Relaxed structures: HfZr4CN4

In HfZr4CN4, every Zr atom was replaced by Ti or Mo. Each began in the structure of HfZr4CN4, and the atoms and the lattice relaxed within its symmetry.

HfTi4CN4 (Imm2), held on the lattice of HfZr4CN4, relaxed in PBEsol (VASP):
{"group": "Imm2", "cell": {"a": 3.23, "b": 4.563, "c": 16.155}, "sites": [["C", "2a", 0, 0, 0.6005], ["Hf", "2b", 0, 0.5, 0.3999], ["N", "2a", 0, 0, 0.2001], ["N", "2a", 0, 0, 0.3973], ["N", "2a", 0, 0, 0.801], ["N", "2a", 0, 0, 0.9995], ["Ti", "2b", 0, 0.5, 0.0091], ["Ti", "2b", 0, 0.5, 0.1958], ["Ti", "2b", 0, 0.5, 0.6053], ["Ti", "2b", 0, 0.5, 0.7915]]}
